Relaxed structures: Hf2S3Te

One point defect at a time was put into Hf2S3Te: S vacancy (site 2 of 3); Te vacancy; O interstitial. The perfect cell has 24 atoms. Its lattice was held, and the atoms relaxed.

A neutral S vacancy (site 2 of 3) in Hf2S3Te (P3m1), 24-atom cell, relaxed in PBE+D3(BJ) (GPAW):
{"group": "P3m1", "cell": {"a": 7.326, "c": 12.204}, "sites": [["Hf", "1b", "1/3", "2/3", 0.8981], ["Hf", "1c", "2/3", "1/3", 0.3636], ["Hf", "3d", 0.1668, 0.3335, 0.3657], ["Hf", "3d", 0.3322, 0.1661, 0.9008], ["S", "1a", 0, 0, 0.484], ["S", "1b", "1/3", "2/3", 0.2484], ["S", "3d", 0.3316, 0.1658, 0.2471], ["S", "3d", 0.5005, 0.0011, 0.0119], ["S", "3d", 0.5007, 0.0015, 0.4834], ["Te", "1c", "2/3", "1/3", 0.7447], ["Te", "3d", 0.1656, 0.3312, 0.7412]]}

A neutral Te vacancy in Hf2S3Te (P3m1), 24-atom cell, relaxed in PBE+D3(BJ) (GPAW):
{"group": "P3m1", "cell": {"a": 7.326, "c": 12.204}, "sites": [["Hf", "1a", 0, 0, 0.3686], ["Hf", "1c", "2/3", "1/3", 0.8973], ["Hf", "3d", 0.1655, 0.3311, 0.8999], ["Hf", "3d", 0.5001, 0.0001, 0.3671], ["S", "1b", "1/3", "2/3", 0.0056], ["S", "1b", "1/3", "2/3", 0.4851], ["S", "1c", "2/3", "1/3", 0.2497], ["S", "3d", 0.1665, 0.333, 0.25], ["S", "3d", 0.3335, 0.1667, 0.4857], ["S", "3d", 0.3344, 0.1672, 0.0099], ["Te", "3d", 0.0021, 0.501, 0.7388]]}

A neutral O interstitial in Hf2S3Te (P3m1), 24-atom cell, relaxed in PBE+D3(BJ) (GPAW):
25
Lattice="3.6629 -6.3444 0 -7.3258 0 0 0 0 -12.2036" pbc="T T T"
Hf 0 -2.262 -11.292
Hf -3.663 -2.348 -11.143
Hf -2.009 -5.616 -10.916
Hf 2.009 -5.616 -10.916
O 0 -0.569 -10.171
Te 0 -4.107 -9.209
Te -3.663 -4.229 -9.001
Te -5.062 -1.099 -8.83
Te -2.264 -1.099 -8.83
S 0 -6.328 -5.896
S -1.826 -3.168 -5.926
S 1.826 -3.168 -5.926
S 0 -0.015 -5.942
Hf -3.663 -4.234 -4.506
Hf 0 -4.223 -4.478
Hf -5.492 -1.058 -4.474
Hf -1.833 -1.058 -4.474
S -1.838 -5.282 -3.073
S 1.838 -5.282 -3.073
S -3.663 -2.123 -3.062
S 0 -2.109 -3.044
S -3.663 -6.311 -0.543
S -1.868 -3.407 -0.219
S 1.868 -3.407 -0.219
S -3.663 -0.127 -0.058
